Relaxed structures: W4S3Se3Te2

In W4S3Se3Te2, every W atom was replaced by Nb, Mo or Re. Each began in the structure of W4S3Se3Te2, and the atoms and the lattice relaxed within its symmetry.

Nb4S3Se3Te2 (P3m1), relaxed in rev-vdW-DF2 (VASP):
{"group": "P3m1", "cell": {"a": 3.453, "c": 25.736}, "sites": [["Nb", "1b", "1/3", "2/3", 0.118], ["Nb", "1b", "1/3", "2/3", 0.6409], ["Nb", "1c", "2/3", "1/3", 0.3546], ["Nb", "1c", "2/3", "1/3", 0.8893], ["S", "1b", "1/3", "2/3", 0.9466], ["S", "1c", "2/3", "1/3", 0.0593], ["S", "1c", "2/3", "1/3", 0.1775], ["Se", "1b", "1/3", "2/3", 0.2912], ["Se", "1b", "1/3", "2/3", 0.8225], ["Se", "1c", "2/3", "1/3", 0.7045], ["Te", "1b", "1/3", "2/3", 0.4312], ["Te", "1c", "2/3", "1/3", 0.5644]]}

Re4S3Se3Te2 (P3m1), held on the lattice of W4S3Se3Te2, spin-polarized, relaxed in rev-vdW-DF2 (VASP):
{"group": "P3m1", "cell": {"a": 3.304, "c": 26.259}, "sites": [["Re", "1b", "1/3", "2/3", 0.1166], ["Re", "1b", "1/3", "2/3", 0.6431], ["Re", "1c", "2/3", "1/3", 0.354], ["Re", "1c", "2/3", "1/3", 0.8894], ["S", "1b", "1/3", "2/3", 0.9441], ["S", "1c", "2/3", "1/3", 0.0609], ["S", "1c", "2/3", "1/3", 0.1724], ["Se", "1b", "1/3", "2/3", 0.2923], ["Se", "1b", "1/3", "2/3", 0.8244], ["Se", "1c", "2/3", "1/3", 0.7051], ["Te", "1b", "1/3", "2/3", 0.4311], ["Te", "1c", "2/3", "1/3", 0.5666]]}
